Relaxed structures: HfTi5N4

In HfTi5N4, one N atom in 12 (next to 1 Hf and 5 Ti) was replaced by C, O or S. All runs used one cell of 30 atoms, in which the atoms and the lattice relaxed.

HfTi5N4 (P-1), relaxed in HSE06:
{"group": "P-1", "cell": {"a": 3.043, "b": 6.115, "c": 6.642, "alpha": 104.51, "beta": 103.24, "gamma": 90.01}, "sites": [["Hf", "1a", 0, 0, 0], ["N", "2i", 0.1721, 0.0895, 0.3447], ["N", "2i", 0.4942, 0.7335, 0.9884], ["Ti", "1c", 0, 0.5, 0], ["Ti", "2i", 0.3257, 0.6784, 0.6516], ["Ti", "2i", 0.3345, 0.1485, 0.6687]]}

C substituting for N (next to 1 Hf and 5 Ti) in HfTi5N4 (P-1), 1 in 12, relaxed in r2SCAN:
30
Lattice="-1.5721 3.0619 5.9304 -4.9532 1.5304 -5.9283 -6.5264 -4.5939 0.0021" pbc="T T T"
Hf -4.953 1.53 -5.925
Ti -7.357 0.001 -5.04
N -5.31 -0.008 -4.361
Ti -9.732 -1.514 -4.01
Ti -5.75 -1.534 -2.966
Ti -5.753 1.529 -2.97
Ti -8.278 -3.067 -1.909
Ti -8.287 0 -1.906
N -6.179 -0.001 -1.565
N -6.181 3.058 -1.568
Ti -10.648 -1.537 -0.889
Ti -4.129 -0.001 -0.897
N -8.623 -1.536 -0.527
N -2.107 0.001 -0.529
N -8.623 1.533 -0.526
Hf -6.523 -1.534 0.001
Hf -6.523 1.533 -0.002
N -4.423 -1.529 0.526
N -4.422 1.528 0.522
C -10.934 -0.002 0.556
Ti -8.903 -0.001 0.895
Ti -2.402 1.529 0.888
N -6.882 -3.056 1.571
N -6.859 -0.001 1.569
Ti -4.76 0 1.915
Ti -4.78 3.041 1.919
Ti -7.318 -1.528 2.972
Ti -3.332 1.535 4.017
N -7.751 0.003 4.367
Ti -5.693 0.004 5.04

C substituting for N (next to 1 Hf and 5 Ti) in HfTi5N4 (P-1), 1 in 12, relaxed in PBEsol:
30
Lattice="-1.5639 3.0428 5.8861 -4.9291 1.5209 -5.8844 -6.4935 -4.5644 0.0013" pbc="T T T"
Ti -7.314 -0.001 -5.011
N -5.284 -0.006 -4.322
Ti -9.694 -1.503 -3.981
Ti -5.722 -1.524 -2.944
Ti -5.723 1.52 -2.948
Ti -8.226 -3.046 -1.893
Ti -8.233 0 -1.888
N -6.146 0 -1.562
N -6.148 3.04 -1.563
Ti -10.601 -1.529 -0.88
Ti -4.115 0 -0.881
N -8.586 -1.524 -0.532
N -2.102 0.001 -0.535
N -8.587 1.523 -0.531
Hf -6.49 -1.524 0
Hf -0.003 0 0.003
Hf -6.49 1.523 -0.002
N -4.395 -1.52 0.531
N -4.395 1.519 0.528
C -10.877 -0.001 0.557
Ti -8.852 -0.001 0.881
Ti -2.384 1.521 0.873
N -6.847 -3.037 1.565
N -6.826 0 1.565
Ti -4.748 0 1.895
Ti -4.767 3.022 1.904
Ti -7.281 -1.518 2.949
Ti -3.303 1.525 3.991
N -7.71 0.002 4.327
Ti -5.671 0.007 5.005

C substituting for N (next to 1 Hf and 5 Ti) in HfTi5N4 (P-1), 1 in 12, relaxed in HSE06:
30
Lattice="-1.5775 3.0524 5.9186 -4.9079 1.5218 -5.898 -6.4854 -4.5741 0.0161" pbc="T T T"
Hf -4.908 1.521 -5.894
Ti -7.289 -0.002 -5.019
N -5.26 -0.01 -4.322
Ti -9.651 -1.51 -3.984
Ti -5.708 -1.529 -2.944
Ti -5.707 1.522 -2.946
Ti -8.23 -3.053 -1.87
Ti -8.242 0.003 -1.869
N -6.143 0 -1.559
N -6.144 3.046 -1.56
Ti -10.588 -1.529 -0.852
Ti -4.111 0 -0.871
N -8.577 -1.527 -0.508
N -2.1 0.002 -0.525
N -8.578 1.527 -0.506
Hf -6.483 -1.526 0.017
Hf -6.483 1.527 0.015
N -4.389 -1.525 0.538
N -4.389 1.524 0.535
C -10.861 -0.001 0.584
Ti -8.842 -0.001 0.905
Ti -2.38 1.521 0.879
N -6.838 -3.043 1.595
N -6.816 0.001 1.595
Ti -4.726 -0.002 1.912
Ti -4.743 3.026 1.917
Ti -7.279 -1.517 2.98
Ti -3.334 1.534 4.024
N -7.719 0.006 4.362
Ti -5.68 0.01 5.049

O substituting for N (next to 1 Hf and 5 Ti) in HfTi5N4 (P-1), 1 in 12, relaxed in r2SCAN:
30
Lattice="-1.5531 3.0566 5.9223 -4.9528 1.5251 -5.9347 -6.505 -4.5805 -0.016" pbc="T T T"
Ti -7.352 -0.006 -5.034
N -5.291 0.006 -4.374
Ti -9.707 -1.508 -3.994
Ti -5.716 1.53 -2.97
Ti -8.262 -3.05 -1.952
Ti -8.257 0 -1.933
N -6.161 0.001 -1.577
N -6.161 3.059 -1.571
Ti -10.605 -1.558 -0.962
Ti -4.102 0.002 -0.895
N -8.603 -1.521 -0.537
N -2.093 0.001 -0.522
N -8.605 1.523 -0.535
Hf -6.508 -1.528 -0.017
Hf -0.028 0 -0.01
Hf -6.508 1.529 -0.014
N -4.413 -1.527 0.516
O -10.93 0.001 0.477
N -4.414 1.527 0.517
Ti -8.896 0 0.889
Ti -2.401 1.531 0.893
N -6.852 -3.06 1.538
N -6.862 0 1.544
Ti -4.762 -0.003 1.904
Ti -4.74 3.033 1.935
Ti -7.27 -1.533 2.947
Ti -7.262 1.533 2.954
Ti -3.312 1.53 4.002
N -7.709 -0.002 4.345
Ti -5.654 0.036 4.984

O substituting for N (next to 1 Hf and 5 Ti) in HfTi5N4 (P-1), 1 in 12, relaxed in PBEsol:
30
Lattice="-1.5513 3.0371 5.878 -4.9191 1.5175 -5.884 -6.4708 -4.5552 -0.0069" pbc="T T T"
Ti -7.295 -0.004 -4.999
N -5.259 0.005 -4.325
Ti -9.661 -1.499 -3.967
Ti -5.682 1.52 -2.94
Ti -8.206 -3.034 -1.917
Ti -8.203 -0.001 -1.904
N -6.127 0 -1.567
N -6.126 3.039 -1.564
Ti -10.559 -1.546 -0.919
Ti -4.088 0.001 -0.876
N -8.562 -1.516 -0.535
N -2.087 0 -0.527
N -8.564 1.515 -0.535
Hf -6.473 -1.519 -0.009
Hf -0.022 0 -0.009
Hf -6.473 1.519 -0.007
N -4.382 -1.516 0.528
O -10.86 0 0.505
N -4.383 1.515 0.528
Ti -8.84 0 0.879
Ti -2.377 1.52 0.88
N -6.817 -3.042 1.547
N -6.826 -0.001 1.549
Ti -4.748 -0.002 1.891
Ti -4.731 3.016 1.913
Ti -7.235 -1.524 2.934
Ti -7.231 1.522 2.938
Ti -3.287 1.517 3.979
N -7.676 -0.003 4.31
Ti -5.641 0.028 4.972

O substituting for N (next to 1 Hf and 5 Ti) in HfTi5N4 (P-1), 1 in 12, relaxed in HSE06:
30
Lattice="-1.5579 3.0454 5.9078 -4.9093 1.5165 -5.9032 -6.4653 -4.5591 -0.0027" pbc="T T T"
Ti -7.286 -0.006 -5.004
N -5.242 0.005 -4.333
Ti -9.636 -1.5 -3.963
Ti -5.672 1.525 -2.945
Ti -8.219 -3.034 -1.921
Ti -8.207 0 -1.898
N -6.124 0.001 -1.573
N -6.131 3.045 -1.566
Ti -10.548 -1.553 -0.93
Ti -4.083 0.002 -0.869
N -8.556 -1.511 -0.519
N -2.086 0.001 -0.519
N -8.558 1.517 -0.517
Hf -6.469 -1.521 -0.003
Hf -0.024 0 -0.01
Hf -6.47 1.525 0.001
N -4.382 -1.518 0.529
O -10.857 0.001 0.503
N -4.383 1.517 0.531
Ti -8.838 0 0.89
Ti -2.381 1.525 0.884
N -6.814 -3.045 1.56
N -6.819 0.001 1.569
Ti -4.728 -0.005 1.897
Ti -4.707 3.02 1.929
Ti -7.232 -1.527 2.955
Ti -7.217 1.527 2.964
Ti -3.315 1.529 4.008
N -7.678 0.001 4.332
Ti -5.639 0.043 4.999

S substituting for N (next to 1 Hf and 5 Ti) in HfTi5N4 (P-1), 1 in 12, relaxed in r2SCAN:
30
Lattice="-1.5514 3.0826 5.8815 -5.1394 1.5394 -5.9461 -6.6891 -4.6196 -0.0674" pbc="T T T"
Ti -7.62 0.005 -5.078
N -5.542 -0.009 -4.413
Ti -10.171 -1.295 -3.96
Ti -5.932 1.546 -3.01
Ti -8.448 -3.072 -2.02
Ti -8.426 -0.007 -1.982
N -6.318 0.002 -1.628
N -6.342 3.082 -1.617
Ti -10.883 -1.621 -1.073
Ti -4.218 0.002 -0.953
N -8.807 -1.559 -0.616
N -8.813 1.559 -0.626
N -2.161 0.003 -0.544
Hf -6.678 -1.547 -0.095
Hf -6.684 1.548 -0.097
Hf -0.091 0.001 -0.018
N -4.542 -1.507 0.448
N -4.544 1.508 0.449
S -11.178 0.001 0.612
Ti -8.954 0 0.778
Ti -2.477 1.536 0.848
N -7.107 -3.068 1.461
N -7.013 0.001 1.47
Ti -4.955 0 1.852
Ti -5.008 2.822 1.987
Ti -7.467 -1.54 2.878
Ti -7.476 1.543 2.865
Ti -3.313 1.549 3.962
N -7.872 0.004 4.266
Ti -5.739 0.093 4.882

S substituting for N (next to 1 Hf and 5 Ti) in HfTi5N4 (P-1), 1 in 12, relaxed in PBEsol:
30
Lattice="-1.5569 3.0681 5.8529 -5.0748 1.532 -5.8953 -6.6304 -4.5982 -0.0451" pbc="T T T"
Ti -7.525 0.001 -5.04
N -5.476 -0.011 -4.359
Ti -10.068 -1.3 -3.916
Ti -5.867 1.538 -2.974
Ti -8.369 -3.06 -1.98
Ti -8.347 -0.004 -1.938
N -6.26 0.001 -1.606
N -6.281 3.067 -1.595
Ti -10.801 -1.61 -1.009
Ti -4.194 0.001 -0.922
N -8.74 -1.552 -0.601
N -2.152 0.003 -0.552
N -8.743 1.551 -0.604
Hf -6.62 -1.54 -0.071
Hf -6.624 1.541 -0.073
Hf -0.088 0.002 -0.017
N -4.496 -1.502 0.474
N -4.497 1.502 0.474
S -11.075 0.001 0.649
Ti -8.87 -0.001 0.795
Ti -2.447 1.532 0.84
N -7.044 -3.052 1.486
N -6.944 0 1.499
Ti -4.904 -0.001 1.85
Ti -4.975 2.823 1.98
Ti -7.412 -1.533 2.89
Ti -7.42 1.533 2.875
Ti -3.296 1.539 3.953
N -7.823 0.004 4.256
Ti -5.72 0.088 4.893

S substituting for N (next to 1 Hf and 5 Ti) in HfTi5N4 (P-1), 1 in 12, relaxed in HSE06:
30
Lattice="-1.5428 3.067 5.8492 -5.1403 1.5302 -5.9204 -6.6798 -4.5924 -0.0763" pbc="T T T"
Ti -7.613 0.007 -5.068
N -5.548 -0.008 -4.388
Ti -10.181 -1.272 -3.944
Ti -5.932 1.541 -2.999
Ti -8.427 -3.054 -2.014
Ti -8.406 -0.017 -1.976
N -6.307 0.004 -1.639
N -6.333 3.066 -1.627
Ti -10.87 -1.604 -1.082
Ti -4.217 -0.001 -0.955
N -8.798 -1.55 -0.62
N -8.805 1.552 -0.648
N -2.153 0.005 -0.538
Hf -6.668 -1.537 -0.105
Hf -6.677 1.543 -0.108
Hf -0.073 0.001 -0.016
N -4.532 -1.494 0.438
N -4.535 1.497 0.442
S -11.157 -0.002 0.629
Ti -8.94 0.007 0.747
Ti -2.467 1.525 0.819
N -7.106 -3.049 1.45
N -7.012 0.002 1.456
Ti -4.963 0.001 1.824
Ti -5.015 2.78 1.987
Ti -7.458 -1.529 2.848
Ti -7.469 1.534 2.838
Ti -3.297 1.554 3.952
N -7.849 0.006 4.224
Ti -5.727 0.094 4.859
